Relaxed structures: Al4P3As

Films of Al4P3As with (11-20) faces were cut to different thicknesses. Each has the bulk's composition, and bare surfaces. Indices refer to the conventional cell of the ordered crystal (R3m). On the cubic axes of the simpler crystal in which P and As aren't told apart, (11-20) is of the type {110}. The in-plane lattice was held at the bulk's, and all atoms relaxed.

The (11-20) surface of Al4P3As (R3m), 3.9 Å film, relaxed in PBEsol (VASP):
16
Lattice="12.9525 -0.0003 0 -1.1772 6.6606 0 0 0 14.9543" pbc="T T F"
As 11.09 5.188 6.173
P 8.712 0.242 6.345
P 1.684 3.5 6.348
P 5.197 1.877 6.353
Al 8.901 5.239 7.237
Al 6.569 0.227 7.252
Al 3.055 1.856 7.263
Al -0.463 3.516 7.254
Al 0.126 0.186 7.7
Al 9.49 1.909 7.717
Al 5.98 3.557 7.702
Al 2.467 5.186 7.692
P 2.272 0.17 8.606
P 8.123 3.573 8.609
P 4.609 5.208 8.602
As 11.679 1.858 8.782

The (11-20) surface of Al4P3As (R3m), 5.9 Å film, relaxed in PBEsol (VASP):
24
Lattice="12.9525 -0.0003 0 -1.1772 6.6606 0 0 0 16.9085" pbc="T T F"
As 11.194 5.456 6.195
P 8.787 0.411 6.336
P 5.299 2.077 6.346
P 1.816 3.745 6.338
Al -0.444 3.529 6.841
Al 6.545 0.191 6.9
Al 3.053 1.858 6.904
Al 8.876 5.193 6.884
P 2.298 0.229 8.454
Al 9.24 1.439 8.454
As 11.68 1.892 8.454
Al 5.78 3.122 8.454
P 8.138 3.577 8.454
Al 2.276 4.78 8.454
P 4.627 5.231 8.454
Al 11.721 6.407 8.454
Al 6.545 0.191 10.009
Al 3.053 1.858 10.005
Al 8.876 5.193 10.024
Al -0.444 3.529 10.068
P 8.787 0.411 10.572
P 5.299 2.077 10.563
P 1.816 3.745 10.57
As 11.194 5.456 10.713

The (11-20) surface of Al4P3As (R3m), 7.8 Å film, relaxed in PBEsol (VASP):
32
Lattice="12.9525 -0.0003 0 -1.1772 6.6606 0 0 0 18.8628" pbc="T T F"
As 11.188 5.448 6.134
P 8.783 0.409 6.344
P 5.302 2.076 6.339
P 1.82 3.748 6.34
Al -0.424 3.599 6.942
Al 6.568 0.248 7.034
Al 3.087 1.916 7.025
Al 8.917 5.256 7.003
Al 9.29 1.531 8.349
Al 5.818 3.206 8.341
Al 11.767 6.51 8.278
Al 2.307 4.859 8.359
P 2.323 0.281 8.505
As 11.714 1.955 8.511
P 8.158 3.63 8.506
P 4.648 5.281 8.532
P 5.237 1.951 10.331
P 8.747 0.3 10.357
P 1.735 3.611 10.358
As 11.125 5.285 10.352
Al 2.896 1.529 10.504
Al 8.701 4.861 10.514
Al 5.23 6.536 10.522
Al 12.356 3.18 10.585
Al 5.979 3.578 11.829
Al 2.499 5.246 11.838
Al 0.165 0.269 11.921
Al 9.505 1.926 11.86
P 2.409 0.418 12.523
P 8.194 3.739 12.519
P 4.714 5.406 12.524
As 11.776 2.118 12.728

The (11-20) surface of Al4P3As (R3m), 9.8 Å film, relaxed in PBEsol (VASP):
40
Lattice="12.9525 -0.0003 0 -1.1772 6.6606 0 0 0 20.8171" pbc="T T F"
As 11.201 5.494 6.151
P 8.8 0.441 6.364
P 5.321 2.113 6.371
P 1.844 3.788 6.356
Al -0.41 3.628 6.891
Al 6.581 0.269 7.013
Al 3.099 1.943 7.008
Al 8.925 5.276 6.983
Al 11.773 6.525 8.321
Al 9.294 1.54 8.395
As 11.714 1.964 8.417
Al 5.822 3.214 8.403
Al 2.317 4.873 8.402
P 2.331 0.292 8.47
P 8.161 3.636 8.47
P 4.652 5.288 8.486
P 8.76 0.347 10.409
Al 2.909 1.564 10.409
P 5.263 2.009 10.409
Al -0.565 3.231 10.409
P 1.774 3.671 10.409
Al 8.722 4.899 10.409
As 11.153 5.349 10.409
Al 5.237 6.569 10.409
P 2.331 0.292 12.347
P 8.161 3.636 12.347
P 4.652 5.288 12.331
Al 9.294 1.54 12.423
As 11.714 1.964 12.4
Al 5.822 3.214 12.414
Al 2.317 4.873 12.415
Al 11.773 6.525 12.496
Al 6.581 0.269 13.804
Al 3.099 1.943 13.81
Al 8.925 5.276 13.834
Al -0.41 3.628 13.926
P 5.321 2.113 14.446
P 8.8 0.441 14.453
P 1.844 3.788 14.461
As 11.201 5.494 14.666
